Relaxed structures: Al2Si2P3Br3

In a sheet of Al2Si2P3Br3, every Al atom was replaced by Ga or In. Each began in the structure of Al2Si2P3Br3, and the atoms and the in-plane lattice relaxed within its symmetry.

A sheet of Al2Si2P3Br3, relaxed in HSE06 (VASP):
10
Lattice="6.5444 0 0 -3.2722 5.6676 0 0 0 16.8841" pbc="T T F"
Br 4.476 0 6.424
Br 1.034 1.791 6.424
Br -2.238 3.876 6.424
Si 0 0 7.218
Si 0 0 9.55
Al 3.272 1.889 9.919
Al 0 3.778 9.919
P 2.062 0 10.382
P -1.031 1.786 10.382
P 2.241 3.882 10.382

A sheet of Al2Si2P3Br3, relaxed in PBEsol (VASP):
10
Lattice="6.5098 0 0 -3.2549 5.6377 0 0 0 16.8841" pbc="T T F"
Br 4.418 0 6.472
Br 1.046 1.811 6.472
Br -2.209 3.826 6.472
Si 0 0 7.256
Si 0 0 9.575
Al 3.255 1.879 9.803
Al 0 3.758 9.803
P 2.067 0 10.39
P -1.034 1.79 10.39
P 2.221 3.847 10.39

A sheet of Al2Si2P3Br3, relaxed in r2SCAN (VASP):
10
Lattice="6.5429 0 0 -3.2714 5.6663 0 0 0 16.8841" pbc="T T F"
Br 4.463 0 6.439
Br 1.04 1.801 6.439
Br -2.231 3.865 6.439
Si 0 0 7.228
Si 0 0 9.557
Al 3.271 1.889 9.904
Al 0 3.778 9.904
P 2.068 0 10.37
P -1.034 1.791 10.37
P 2.237 3.875 10.37

A sheet of Al2Si2P3Br3, relaxed in LDA (SIESTA):
10
Lattice="6.4432 0 0 -3.2216 5.5799 0 0 0 16.8841" pbc="T T F"
Br 4.325 0 6.546
Br 1.059 1.834 6.546
Br -2.163 3.746 6.546
Si 0 0 7.321
Si 0 0 9.617
Al 3.222 1.86 9.668
Al 0 3.72 9.668
P 2.08 0 10.371
P -1.04 1.801 10.371
P 2.182 3.779 10.371

A sheet of Ga2Si2P3Br3, relaxed in HSE06 (VASP):
10
Lattice="6.5114 0 0 -3.2557 5.6391 0 0 0 16.8958" pbc="T T F"
Br 4.445 0 6.416
Br 1.033 1.79 6.416
Br -2.222 3.849 6.416
Si 0 0 7.205
Si 0 0 9.541
Ga 3.256 1.88 9.945
Ga 0 3.759 9.945
P 2.041 0 10.435
P -1.021 1.768 10.435
P 2.235 3.871 10.435

A sheet of Ga2Si2P3Br3, relaxed in PBEsol (VASP):
10
Lattice="6.4704 0 0 -3.2352 5.6035 0 0 0 16.8958" pbc="T T F"
Br 4.382 0 6.449
Br 1.044 1.809 6.449
Br -2.191 3.795 6.449
Si 0 0 7.219
Si 0 0 9.545
Ga 3.235 1.868 9.879
Ga 0 3.736 9.879
P 2.041 0 10.44
P -1.021 1.768 10.44
P 2.215 3.836 10.44

A sheet of Ga2Si2P3Br3, relaxed in r2SCAN (VASP):
10
Lattice="6.4991 0 0 -3.2496 5.6284 0 0 0 16.8958" pbc="T T F"
Br 4.42 0 6.44
Br 1.04 1.801 6.44
Br -2.21 3.828 6.44
Si 0 0 7.218
Si 0 0 9.549
Ga 3.25 1.876 9.916
Ga 0 3.752 9.916
P 2.049 0 10.423
P -1.024 1.774 10.423
P 2.225 3.854 10.423

A sheet of Ga2Si2P3Br3, relaxed in LDA (SIESTA):
10
Lattice="6.4149 0 0 -3.2075 5.5555 0 0 0 16.8958" pbc="T T F"
Br 4.301 0 6.517
Br 1.057 1.831 6.517
Br -2.15 3.725 6.517
Si 0 0 7.265
Si 0 0 9.567
Ga 3.207 1.852 9.765
Ga 0 3.704 9.765
P 2.046 0 10.426
P -1.023 1.772 10.426
P 2.184 3.783 10.426

A sheet of In2Si2P3Br3, relaxed in HSE06 (VASP):
10
Lattice="6.833 0 0 -3.4165 5.9175 0 0 0 17.1001" pbc="T T F"
Br 4.762 0 6.542
Br 1.036 1.794 6.542
Br -2.381 4.124 6.542
Si 0 0 7.35
Si 0 0 9.684
In 3.417 1.973 9.981
In 0 3.945 9.981
P 2.035 0 10.577
P -1.018 1.762 10.577
P 2.399 4.155 10.577

A sheet of In2Si2P3Br3, relaxed in PBEsol (VASP):
10
Lattice="6.79 0 0 -3.395 5.8803 0 0 0 17.1001" pbc="T T F"
Br 4.698 0 6.576
Br 1.046 1.811 6.576
Br -2.349 4.069 6.576
Si 0 0 7.372
Si 0 0 9.696
In 3.395 1.96 9.899
In 0 3.92 9.899
P 2.036 0 10.585
P -1.018 1.763 10.585
P 2.377 4.117 10.585

A sheet of In2Si2P3Br3, relaxed in LDA (SIESTA):
10
Lattice="6.7107 0 0 -3.3553 5.8116 0 0 0 17.1001" pbc="T T F"
Br 4.593 0 6.651
Br 1.059 1.834 6.651
Br -2.296 3.977 6.651
Si 0 0 7.438
Si 0 0 9.738
In 3.355 1.937 9.755
In 0 3.874 9.755
P 2.049 0 10.572
P -1.025 1.775 10.572
P 2.331 4.037 10.572

A sheet of In2Si2P3Br3, held on the lattice of Al2Si2P3Br3, relaxed in HSE06 (VASP):
10
Lattice="6.5441 0 0 -3.2721 5.6674 0 0 0 16.8841" pbc="T T F"
Br 4.478 0 6.387
Br 1.033 1.789 6.387
Br -2.239 3.878 6.387
Si 0 0 7.203
Si 0 0 9.533
In 3.272 1.889 9.787
In 0 3.778 9.787
P 1.939 0 10.517
P -0.969 1.679 10.517
P 2.303 3.989 10.517

A sheet of In2Si2P3Br3, held on the lattice of Al2Si2P3Br3, relaxed in PBEsol (VASP):
10
Lattice="6.5098 0 0 -3.2549 5.6377 0 0 0 16.8841" pbc="T T F"
Br 4.422 0 6.435
Br 1.044 1.808 6.435
Br -2.211 3.829 6.435
Si 0 0 7.244
Si 0 0 9.563
In 3.255 1.879 9.68
In 0 3.758 9.68
P 1.957 0 10.517
P -0.978 1.695 10.517
P 2.277 3.943 10.517

A sheet of In2Si2P3Br3, held on the lattice of Al2Si2P3Br3, relaxed in r2SCAN (VASP):
10
Lattice="6.5427 0 0 -3.2713 5.6661 0 0 0 16.8841" pbc="T T F"
Br 4.464 0 6.422
Br 1.039 1.8 6.422
Br -2.232 3.866 6.422
Si 0 0 7.238
Si 0 0 9.564
In 3.271 1.889 9.721
In 0 3.777 9.721
P 1.959 0 10.504
P -0.979 1.696 10.504
P 2.292 3.97 10.504

A sheet of In2Si2P3Br3, held on the lattice of Al2Si2P3Br3, relaxed in LDA (SIESTA):
10
Lattice="6.4431 0 0 -3.2216 5.5799 0 0 0 16.8841" pbc="T T F"
Br 4.332 0 6.52
Br 1.056 1.828 6.52
Br -2.166 3.752 6.52
Si 0 0 7.34
In 3.222 1.86 9.505
In 0 3.72 9.505
Si 0 0 9.64
P 1.998 0 10.491
P -0.999 1.73 10.491
P 2.223 3.85 10.491
